Relaxed structures: Y3Pd2Al7

In Y3Pd2Al7, one Pd atom in 8 was replaced by Ag, Cd or In. All runs used one cell of 48 atoms, in which the atoms and the lattice relaxed.

Y3Pd2Al7 (R-3m), relaxed in SG4 (VASP):
{"group": "R-3m", "cell": {"a": 5.466, "c": 25.792}, "sites": [["Al", "3b", 0, 0, 0.5], ["Al", "18h", 0.0064, 0.5032, 0.9206], ["Pd", "6c", 0, 0, 0.3355], ["Y", "3a", 0, 0, 0], ["Y", "6c", 0, 0, 0.1439]]}

Y3Pd2Al7 (R-3m), relaxed in HSE06 (our DFT code):
{"group": "R-3m", "cell": {"a": 5.505, "c": 25.887}, "sites": [["Al", "3b", 0, 0, 0.5], ["Al", "18h", 0.0068, 0.5034, 0.9208], ["Pd", "6c", 0, 0, 0.3358], ["Y", "3a", 0, 0, 0], ["Y", "6c", 0, 0, 0.1439]]}

Ag substituting for Pd in Y3Pd2Al7 (R-3m), 1 in 8, relaxed in r2SCAN (our DFT code):
{"group": "R3m", "cell": {"a": 10.996, "c": 25.959}, "sites": [["Ag", "3a", 0, 0, 0.6645], ["Al", "3a", 0, 0, 0.4992], ["Al", "9b", 0.0824, 0.1649, 0.7483], ["Al", "9b", 0.0859, 0.1718, 0.5849], ["Al", "9b", 0.1634, 0.0817, 0.254], ["Al", "9b", 0.1672, 0.3344, 0.8337], ["Al", "9b", 0.1702, 0.0851, 0.4127], ["Al", "18c", 0.0029, 0.2511, 0.0791], ["Al", "18c", 0.0851, 0.4154, 0.5876], ["Pd", "3a", 0, 0, 0.3357], ["Pd", "9b", 0.0044, 0.5022, 0.3356], ["Pd", "9b", 0.1669, 0.3337, 0.9977], ["Y", "3a", 0, 0, 0.0001], ["Y", "3a", 0, 0, 0.1437], ["Y", "3a", 0, 0, 0.8564], ["Y", "9b", 0.0003, 0.5002, 0.8562], ["Y", "9b", 0.0035, 0.5017, 0], ["Y", "9b", 0.1667, 0.3334, 0.477]]}

Ag substituting for Pd in Y3Pd2Al7 (R-3m), 1 in 8, relaxed in PBEsol (our DFT code):
{"group": "R3m", "cell": {"a": 10.94, "c": 25.801}, "sites": [["Ag", "3a", 0, 0, 0.1644], ["Al", "3a", 0, 0, 0.9992], ["Al", "9b", 0.0823, 0.1646, 0.2484], ["Al", "9b", 0.0859, 0.1718, 0.0848], ["Al", "9b", 0.1632, 0.0816, 0.7539], ["Al", "9b", 0.1673, 0.3345, 0.3337], ["Al", "9b", 0.1704, 0.0852, 0.9128], ["Al", "18c", 0.003, 0.2511, 0.5792], ["Al", "18c", 0.0852, 0.4154, 0.0875], ["Pd", "3a", 0, 0, 0.8357], ["Pd", "9b", 0.0044, 0.5022, 0.8356], ["Pd", "9b", 0.1669, 0.3338, 0.4977], ["Y", "3a", 0, 0, 0.3564], ["Y", "3a", 0, 0, 0.5001], ["Y", "3a", 0, 0, 0.6438], ["Y", "9b", 0.0003, 0.5001, 0.3562], ["Y", "9b", 0.0035, 0.5017, 0.5], ["Y", "9b", 0.1667, 0.3334, 0.977]]}

Ag substituting for Pd in Y3Pd2Al7 (R-3m), 1 in 8, relaxed in SG4 (VASP):
{"group": "R3m", "cell": {"a": 10.942, "c": 25.822}, "sites": [["Ag", "3a", 0, 0, 0.1645], ["Al", "3a", 0, 0, 0.9992], ["Al", "9b", 0.0823, 0.1646, 0.2484], ["Al", "9b", 0.0859, 0.1718, 0.0848], ["Al", "9b", 0.1633, 0.0816, 0.7539], ["Al", "9b", 0.1672, 0.3345, 0.3337], ["Al", "9b", 0.1703, 0.0851, 0.9128], ["Al", "18c", 0.003, 0.2511, 0.5792], ["Al", "18c", 0.0852, 0.4154, 0.0875], ["Pd", "3a", 0, 0, 0.8356], ["Pd", "9b", 0.0043, 0.5021, 0.8355], ["Pd", "9b", 0.1669, 0.3338, 0.4978], ["Y", "3a", 0, 0, 0.3564], ["Y", "3a", 0, 0, 0.5001], ["Y", "3a", 0, 0, 0.6437], ["Y", "9b", 0.0003, 0.5001, 0.3562], ["Y", "9b", 0.0034, 0.5017, 0.5], ["Y", "9b", 0.1667, 0.3334, 0.977]]}

Ag substituting for Pd in Y3Pd2Al7 (R-3m), 1 in 8, relaxed in HSE06 (our DFT code):
{"group": "R3m", "cell": {"a": 11.021, "c": 25.93}, "sites": [["Ag", "3a", 0, 0, 0.6642], ["Al", "3a", 0, 0, 0.4992], ["Al", "9b", 0.0823, 0.1646, 0.7484], ["Al", "9b", 0.0862, 0.1724, 0.5847], ["Al", "9b", 0.1631, 0.0815, 0.2541], ["Al", "9b", 0.1673, 0.3346, 0.8338], ["Al", "9b", 0.1706, 0.0853, 0.4126], ["Al", "18c", 0.0032, 0.2512, 0.0789], ["Al", "18c", 0.0852, 0.4153, 0.5878], ["Pd", "3a", 0, 0, 0.336], ["Pd", "9b", 0.0048, 0.5024, 0.3359], ["Pd", "9b", 0.1669, 0.3338, 0.9975], ["Y", "3a", 0, 0, 0.0001], ["Y", "3a", 0, 0, 0.1437], ["Y", "3a", 0, 0, 0.8564], ["Y", "9b", 0.0003, 0.5002, 0.8562], ["Y", "9b", 0.0038, 0.5019, 0], ["Y", "9b", 0.1667, 0.3334, 0.477]]}

Cd substituting for Pd in Y3Pd2Al7 (R-3m), 1 in 8, relaxed in r2SCAN (our DFT code):
{"group": "R3m", "cell": {"a": 11.006, "c": 26.012}, "sites": [["Al", "3a", 0, 0, 0.9984], ["Al", "9b", 0.0831, 0.1662, 0.2504], ["Al", "9b", 0.087, 0.1739, 0.0826], ["Al", "9b", 0.1632, 0.0816, 0.754], ["Al", "9b", 0.1678, 0.3357, 0.3342], ["Al", "9b", 0.1706, 0.0853, 0.9127], ["Al", "18c", 0.0028, 0.2506, 0.5789], ["Al", "18c", 0.0854, 0.4158, 0.0879], ["Cd", "3a", 0, 0, 0.1645], ["Pd", "3a", 0, 0, 0.8358], ["Pd", "9b", 0.0091, 0.5046, 0.8357], ["Pd", "9b", 0.167, 0.3341, 0.4977], ["Y", "3a", 0, 0, 0.3567], ["Y", "3a", 0, 0, 0.5002], ["Y", "3a", 0, 0, 0.6435], ["Y", "9b", 0.0001, 0.5001, 0.6435], ["Y", "9b", 0.0008, 0.5004, 0.3561], ["Y", "9b", 0.0068, 0.5034, 0.5]]}

Cd substituting for Pd in Y3Pd2Al7 (R-3m), 1 in 8, relaxed in PBEsol (our DFT code):
{"group": "R3m", "cell": {"a": 10.951, "c": 25.852}, "sites": [["Al", "3a", 0, 0, 0.4983], ["Al", "9b", 0.0829, 0.1659, 0.7506], ["Al", "9b", 0.0869, 0.1739, 0.5823], ["Al", "9b", 0.1631, 0.0815, 0.2539], ["Al", "9b", 0.1679, 0.3359, 0.8342], ["Al", "9b", 0.1707, 0.0854, 0.4128], ["Al", "18c", 0.0029, 0.2506, 0.079], ["Al", "18c", 0.0856, 0.4158, 0.5878], ["Cd", "3a", 0, 0, 0.6644], ["Pd", "3a", 0, 0, 0.3358], ["Pd", "9b", 0.0092, 0.5046, 0.3357], ["Pd", "9b", 0.1671, 0.3343, 0.9977], ["Y", "3a", 0, 0, 0.0002], ["Y", "3a", 0, 0, 0.1436], ["Y", "3a", 0, 0, 0.8567], ["Y", "9b", 0.0001, 0.5, 0.1435], ["Y", "9b", 0.0008, 0.5004, 0.8561], ["Y", "9b", 0.0067, 0.5033, 0]]}

Cd substituting for Pd in Y3Pd2Al7 (R-3m), 1 in 8, relaxed in SG4 (VASP):
{"group": "R3m", "cell": {"a": 10.953, "c": 25.874}, "sites": [["Al", "3a", 0, 0, 0.9983], ["Al", "9b", 0.083, 0.166, 0.2506], ["Al", "9b", 0.087, 0.1739, 0.0824], ["Al", "9b", 0.1631, 0.0816, 0.7539], ["Al", "9b", 0.1679, 0.3359, 0.3342], ["Al", "9b", 0.1706, 0.0853, 0.9128], ["Al", "18c", 0.0029, 0.2507, 0.579], ["Al", "18c", 0.0855, 0.4159, 0.0878], ["Cd", "3a", 0, 0, 0.1644], ["Pd", "3a", 0, 0, 0.8357], ["Pd", "9b", 0.0088, 0.5044, 0.8356], ["Pd", "9b", 0.1672, 0.3343, 0.4978], ["Y", "3a", 0, 0, 0.3567], ["Y", "3a", 0, 0, 0.5002], ["Y", "3a", 0, 0, 0.6436], ["Y", "9b", 0.0001, 0.5, 0.6435], ["Y", "9b", 0.0008, 0.5004, 0.3561], ["Y", "9b", 0.0067, 0.5034, 0.5]]}

Cd substituting for Pd in Y3Pd2Al7 (R-3m), 1 in 8, relaxed in HSE06 (our DFT code):
{"group": "R3m", "cell": {"a": 11.031, "c": 25.987}, "sites": [["Al", "3a", 0, 0, 0.9982], ["Al", "9b", 0.083, 0.166, 0.2506], ["Al", "9b", 0.0873, 0.1746, 0.0822], ["Al", "9b", 0.1629, 0.0815, 0.7541], ["Al", "9b", 0.168, 0.3359, 0.3342], ["Al", "9b", 0.171, 0.0855, 0.9126], ["Al", "18c", 0.0031, 0.2507, 0.5788], ["Al", "18c", 0.0856, 0.4157, 0.088], ["Cd", "3a", 0, 0, 0.1642], ["Pd", "3a", 0, 0, 0.8361], ["Pd", "9b", 0.0098, 0.5049, 0.836], ["Pd", "9b", 0.1671, 0.3342, 0.4975], ["Y", "3a", 0, 0, 0.3567], ["Y", "3a", 0, 0, 0.5002], ["Y", "3a", 0, 0, 0.6435], ["Y", "9b", 0.0002, 0.5001, 0.6435], ["Y", "9b", 0.0008, 0.5004, 0.3562], ["Y", "9b", 0.0073, 0.5036, 0.5]]}

In substituting for Pd in Y3Pd2Al7 (R-3m), 1 in 8, relaxed in r2SCAN (our DFT code):
{"group": "R3m", "cell": {"a": 11.012, "c": 26.045}, "sites": [["Al", "3a", 0, 0, 0.9978], ["Al", "9b", 0.0835, 0.1671, 0.2517], ["Al", "9b", 0.0876, 0.1752, 0.0812], ["Al", "9b", 0.1631, 0.0816, 0.7539], ["Al", "9b", 0.1683, 0.3367, 0.3345], ["Al", "9b", 0.1707, 0.0854, 0.9127], ["Al", "18c", 0.0028, 0.2504, 0.5788], ["Al", "18c", 0.0857, 0.4162, 0.088], ["In", "3a", 0, 0, 0.1644], ["Pd", "3a", 0, 0, 0.8358], ["Pd", "9b", 0.0118, 0.5059, 0.8358], ["Pd", "9b", 0.1672, 0.3345, 0.4977], ["Y", "3a", 0, 0, 0.3569], ["Y", "3a", 0, 0, 0.5002], ["Y", "3a", 0, 0, 0.6433], ["Y", "9b", 0.0001, 0.5, 0.6433], ["Y", "9b", 0.0012, 0.5006, 0.3561], ["Y", "9b", 0.0087, 0.5044, 0.5]]}

In substituting for Pd in Y3Pd2Al7 (R-3m), 1 in 8, relaxed in PBEsol (our DFT code):
{"group": "R3m", "cell": {"a": 10.957, "c": 25.886}, "sites": [["Al", "3a", 0, 0, 0.9976], ["Al", "9b", 0.0833, 0.1667, 0.252], ["Al", "9b", 0.0876, 0.1752, 0.0809], ["Al", "9b", 0.1629, 0.0815, 0.7539], ["Al", "9b", 0.1685, 0.337, 0.3346], ["Al", "9b", 0.1709, 0.0855, 0.9128], ["Al", "18c", 0.0028, 0.2504, 0.5789], ["Al", "18c", 0.0859, 0.4163, 0.088], ["In", "3a", 0, 0, 0.1643], ["Pd", "3a", 0, 0, 0.8358], ["Pd", "9b", 0.012, 0.506, 0.8357], ["Pd", "9b", 0.1674, 0.3347, 0.4978], ["Y", "3a", 0, 0, 0.3569], ["Y", "3a", 0, 0, 0.5003], ["Y", "3a", 0, 0, 0.6433], ["Y", "9b", 0.0001, 0.5, 0.6433], ["Y", "9b", 0.0011, 0.5006, 0.3561], ["Y", "9b", 0.0086, 0.5043, 0.5]]}

In substituting for Pd in Y3Pd2Al7 (R-3m), 1 in 8, relaxed in SG4 (VASP):
{"group": "R3m", "cell": {"a": 10.959, "c": 25.907}, "sites": [["Al", "3a", 0, 0, 0.4977], ["Al", "9b", 0.0834, 0.1668, 0.752], ["Al", "9b", 0.0876, 0.1751, 0.5809], ["Al", "9b", 0.163, 0.0815, 0.2539], ["Al", "9b", 0.1685, 0.337, 0.8345], ["Al", "9b", 0.1708, 0.0854, 0.4128], ["Al", "18c", 0.0028, 0.2504, 0.0789], ["Al", "18c", 0.0859, 0.4163, 0.5879], ["In", "3a", 0, 0, 0.6643], ["Pd", "3a", 0, 0, 0.3357], ["Pd", "9b", 0.0117, 0.5059, 0.3357], ["Pd", "9b", 0.1674, 0.3347, 0.9978], ["Y", "3a", 0, 0, 0.0003], ["Y", "3a", 0, 0, 0.1433], ["Y", "3a", 0, 0, 0.8569], ["Y", "9b", 0, 0.5, 0.1433], ["Y", "9b", 0.0011, 0.5006, 0.8561], ["Y", "9b", 0.0085, 0.5043, 0]]}

In substituting for Pd in Y3Pd2Al7 (R-3m), 1 in 8, relaxed in HSE06 (our DFT code):
{"group": "R3m", "cell": {"a": 11.035, "c": 26.02}, "sites": [["Al", "3a", 0, 0, 0.4976], ["Al", "9b", 0.0833, 0.1667, 0.752], ["Al", "9b", 0.088, 0.1759, 0.5809], ["Al", "9b", 0.1628, 0.0814, 0.254], ["Al", "9b", 0.1685, 0.3371, 0.8346], ["Al", "9b", 0.1712, 0.0856, 0.4126], ["Al", "18c", 0.003, 0.2505, 0.0787], ["Al", "18c", 0.086, 0.4162, 0.5881], ["In", "3a", 0, 0, 0.664], ["Pd", "3a", 0, 0, 0.3361], ["Pd", "9b", 0.0128, 0.5064, 0.3361], ["Pd", "9b", 0.1673, 0.3347, 0.9975], ["Y", "3a", 0, 0, 0.0002], ["Y", "3a", 0, 0, 0.1432], ["Y", "3a", 0, 0, 0.8568], ["Y", "9b", 0.0001, 0.5, 0.1433], ["Y", "9b", 0.0011, 0.5005, 0.8561], ["Y", "9b", 0.0091, 0.5045, 0]]}
